Trigonal TiRe3S6Te2 from first principles

This crystal was modelled from TiMo3S6Te2 (P3m1; itself made from MoS2 by substitution) by replacing Mo by Re.

Our DFT code relaxed the cell in r2SCAN+D3(BJ), with our DFT code's soft PAW datasets, plane waves to 500 eV, Gaussian smearing of 0.1 eV. A copy was also relaxed with the hybrid HSE06+D3(BJ) (our DFT code).

Computing times, on virtual CPUs of a shared AMD EPYC server
Method | k-points | One run
r2SCAN+D3(BJ) (our DFT code) | 10×10×1 | 2.4 min on 1 CPU
r2SCAN+D3(BJ)+SOC (VASP) | 10×10×1 | not given
HSE06+D3(BJ) (our DFT code) | 10×10×1 | 2.3 min on 8 CPUs
One run is the wall time to compute the 12-atom cell from scratch, at fixed geometry with those k-points, plus any analysis of its bands, orbitals and charges, which differs between methods.

A machine-learned potential finds that this structure, once disturbed, distorts and gains at least 14 meV per atom. r2SCAN+D3(BJ) tends to overstate a metal's moments. The formation energy's elemental references include the S8 molecule. HSE06+D3(BJ) (our DFT code): In tests on layered crystals, this functional made a layer's own lattice about 1% too small, and put the layers about 3% too close. HSE06+D3(BJ) tends to make a metal's bands too wide and its moments too large, so a GGA is often nearer to measurement. The density of states is a broadened average over interpolated bands, and can be 20% or more from the value at the Fermi level itself. The spins were started parallel, and another order may lie lower.

The crystal is trigonal (P3m1). Its primitive cell in POSCAR format:
TiRe3S6Te2
1.0
1.6385 -2.838 0
1.6385 2.838 0
0 0 25.2753
S Ti Re Te
6 1 3 2
Direct
0.6667 0.3333 0.4554
0.3333 0.6667 0.0449
0.6667 0.3333 0.8069
0.3333 0.6667 0.6911
0.6667 0.3333 0.9259
0.3333 0.6667 0.5753
0.3333 0.6667 0.8666
0.6667 0.3333 0.1007
0.3333 0.6667 0.4
0.6667 0.3333 0.6331
0.6667 0.3333 0.3199
0.3333 0.6667 0.1802

Property | Method and value
Formation energy (eV/atom) | r2SCAN+D3(BJ) gives −0.515
Spin moment per atom (μB) | r2SCAN+D3(BJ) gives 0.08, HSE06+D3(BJ) gives 0.14
Volume per atom (Å³) | r2SCAN+D3(BJ) gives 19.59
Density of states within 0.4 eV of E_F (states/eV per atom) | r2SCAN+D3(BJ) gives 0.61, HSE06+D3(BJ) gives 0.39

It has no band gap in r2SCAN+D3(BJ). It has none in HSE06+D3(BJ) either. BEEF-vdW in the program VASP disagrees on the volume per atom, giving 21.08 Å³.

At 0 K, r2SCAN+D3(BJ) finds no imaginary vibration at the zone centre, though rVV10 in our DFT code finds a vibration that is very soft or unstable.